Relaxed structures: Cs2BrClF2

One point defect at a time was put into Cs2BrClF2: Cl-on-Br antisite; Cs vacancy (site 1 of 2); Cs vacancy (site 2 of 2). The perfect cell has 30 atoms. Its lattice was held, and the atoms relaxed.

Cs2BrClF2 (I4mm), relaxed in r2SCAN+D3(BJ)-ATM:
{"group": "I4mm", "cell": {"a": 4.241, "c": 19.706}, "sites": [["Br", "2a", 0, 0, 0.3907], ["Cl", "2a", 0, 0, 0.2765], ["Cs", "2a", 0, 0, 0.0005], ["Cs", "2a", 0, 0, 0.6672], ["F", "2a", 0, 0, 0.1419], ["F", "2a", 0, 0, 0.5068]]}

A neutral Cl-on-Br antisite in Cs2BrClF2 (I4mm), 30-atom cell, relaxed in r2SCAN:
{"group": "I4", "cell": {"a": 9.545, "c": 19.782}, "sites": [["Br", "8c", 0.0973, 0.7027, 0.108], ["Cl", "2a", 0, 0, 0.6214], ["Cl", "2a", 0, 0, 0.7275], ["Cl", "8c", 0.101, 0.7016, 0.2221], ["Cs", "2a", 0, 0, 0.335], ["Cs", "2a", 0, 0, 0.9921], ["Cs", "8c", 0.0961, 0.7088, 0.5018], ["Cs", "8c", 0.1026, 0.6925, 0.8332], ["F", "2a", 0, 0, 0.4876], ["F", "2a", 0, 0, 0.8448], ["F", "8c", 0.0961, 0.7018, 0.9936], ["F", "8c", 0.1041, 0.6983, 0.3598]]}

A neutral Cl-on-Br antisite in Cs2BrClF2 (I4mm), 30-atom cell, relaxed in PBEsol:
{"group": "I4", "cell": {"a": 9.485, "c": 19.382}, "sites": [["Br", "8c", 0.0974, 0.7026, 0.1077], ["Cl", "2a", 0, 0, 0.619], ["Cl", "2a", 0, 0, 0.7279], ["Cl", "8c", 0.1006, 0.7016, 0.2244], ["Cs", "2a", 0, 0, 0.3339], ["Cs", "2a", 0, 0, 0.9945], ["Cs", "8c", 0.0962, 0.7083, 0.5029], ["Cs", "8c", 0.1023, 0.693, 0.8316], ["F", "2a", 0, 0, 0.4886], ["F", "2a", 0, 0, 0.8456], ["F", "8c", 0.0965, 0.7019, 0.9922], ["F", "8c", 0.1032, 0.6987, 0.3594]]}

A neutral Cl-on-Br antisite in Cs2BrClF2 (I4mm), 30-atom cell, relaxed in r2SCAN+D3(BJ)-ATM:
{"group": "I4", "cell": {"a": 9.484, "c": 19.706}, "sites": [["Br", "8c", 0.0974, 0.7027, 0.1083], ["Cl", "2a", 0, 0, 0.6204], ["Cl", "2a", 0, 0, 0.7268], ["Cl", "8c", 0.1011, 0.7017, 0.2226], ["Cs", "2a", 0, 0, 0.3347], ["Cs", "2a", 0, 0, 0.9922], ["Cs", "8c", 0.0963, 0.7083, 0.502], ["Cs", "8c", 0.1023, 0.693, 0.8331], ["F", "2a", 0, 0, 0.4875], ["F", "2a", 0, 0, 0.8449], ["F", "8c", 0.0961, 0.7016, 0.9932], ["F", "8c", 0.1041, 0.6985, 0.3597]]}

A neutral Cs vacancy (site 1 of 2) in Cs2BrClF2 (I4mm), 30-atom cell, spin-polarized, relaxed in r2SCAN:
{"group": "I4", "cell": {"a": 9.545, "c": 19.782}, "sites": [["Br", "2a", 0, 0, 0.2093], ["Br", "8c", 0.0939, 0.6901, 0.7075], ["Cl", "2a", 0, 0, 0.3231], ["Cl", "8c", 0.095, 0.697, 0.8215], ["Cs", "2a", 0, 0, 0.9336], ["Cs", "8c", 0.0979, 0.7015, 0.4377], ["Cs", "8c", 0.1164, 0.7058, 0.098], ["F", "2a", 0, 0, 0.0905], ["F", "2a", 0, 0, 0.4446], ["F", "8c", 0.0972, 0.6763, 0.5978], ["F", "8c", 0.0999, 0.7012, 0.9575]]}

A neutral Cs vacancy (site 1 of 2) in Cs2BrClF2 (I4mm), 30-atom cell, spin-polarized, relaxed in PBEsol:
{"group": "I4", "cell": {"a": 9.485, "c": 19.382}, "sites": [["Br", "2a", 0, 0, 0.2078], ["Br", "8c", 0.0953, 0.6897, 0.7077], ["Cl", "2a", 0, 0, 0.3242], ["Cl", "8c", 0.0964, 0.6979, 0.824], ["Cs", "2a", 0, 0, 0.9329], ["Cs", "8c", 0.0979, 0.7012, 0.4365], ["Cs", "8c", 0.1167, 0.7047, 0.0995], ["F", "2a", 0, 0, 0.0885], ["F", "2a", 0, 0, 0.444], ["F", "8c", 0.0983, 0.6753, 0.596], ["F", "8c", 0.1014, 0.7012, 0.9573]]}

A neutral Cs vacancy (site 1 of 2) in Cs2BrClF2 (I4mm), 30-atom cell, spin-polarized, relaxed in r2SCAN+D3(BJ)-ATM:
{"group": "I4", "cell": {"a": 9.484, "c": 19.706}, "sites": [["Br", "2a", 0, 0, 0.2095], ["Br", "8c", 0.0938, 0.693, 0.7075], ["Cl", "2a", 0, 0, 0.3236], ["Cl", "8c", 0.0949, 0.6988, 0.8218], ["Cs", "2a", 0, 0, 0.9334], ["Cs", "8c", 0.0981, 0.7018, 0.4375], ["Cs", "8c", 0.1152, 0.7053, 0.0982], ["F", "2a", 0, 0, 0.0904], ["F", "2a", 0, 0, 0.4454], ["F", "8c", 0.0971, 0.6792, 0.5973], ["F", "8c", 0.0994, 0.701, 0.9575]]}

A neutral Cs vacancy (site 2 of 2) in Cs2BrClF2 (I4mm), 30-atom cell, spin-polarized, relaxed in r2SCAN:
{"group": "I4", "cell": {"a": 9.545, "c": 19.782}, "sites": [["Br", "2a", 0, 0, 0.2153], ["Br", "8c", 0.1, 0.6936, 0.7111], ["Cl", "2a", 0, 0, 0.329], ["Cl", "8c", 0.0991, 0.6853, 0.8242], ["Cs", "2a", 0, 0, 0.598], ["Cs", "8c", 0.099, 0.7013, 0.0928], ["Cs", "8c", 0.121, 0.6999, 0.4321], ["F", "2a", 0, 0, 0.104], ["F", "2a", 0, 0, 0.4591], ["F", "8c", 0.1012, 0.7005, 0.5964], ["F", "8c", 0.1045, 0.6639, 0.9546]]}

A neutral Cs vacancy (site 2 of 2) in Cs2BrClF2 (I4mm), 30-atom cell, spin-polarized, relaxed in PBEsol:
{"group": "I4", "cell": {"a": 9.485, "c": 19.382}, "sites": [["Br", "2a", 0, 0, 0.2154], ["Br", "8c", 0.1009, 0.6925, 0.711], ["Cl", "2a", 0, 0, 0.3316], ["Cl", "8c", 0.1004, 0.6827, 0.8267], ["Cs", "2a", 0, 0, 0.5996], ["Cs", "8c", 0.0991, 0.7011, 0.0938], ["Cs", "8c", 0.1207, 0.6993, 0.431], ["F", "2a", 0, 0, 0.1022], ["F", "2a", 0, 0, 0.459], ["F", "8c", 0.1018, 0.7006, 0.5943], ["F", "8c", 0.1049, 0.6646, 0.9539]]}

A neutral Cs vacancy (site 2 of 2) in Cs2BrClF2 (I4mm), 30-atom cell, spin-polarized, relaxed in r2SCAN+D3(BJ)-ATM:
{"group": "I4", "cell": {"a": 9.484, "c": 19.706}, "sites": [["Br", "2a", 0, 0, 0.2151], ["Br", "8c", 0.0995, 0.6943, 0.7113], ["Cl", "2a", 0, 0, 0.3291], ["Cl", "8c", 0.0982, 0.6869, 0.8247], ["Cs", "2a", 0, 0, 0.5984], ["Cs", "8c", 0.099, 0.7015, 0.0931], ["Cs", "8c", 0.1207, 0.7005, 0.4322], ["F", "2a", 0, 0, 0.1032], ["F", "2a", 0, 0, 0.4591], ["F", "8c", 0.1008, 0.7005, 0.5958], ["F", "8c", 0.1035, 0.6653, 0.9545]]}
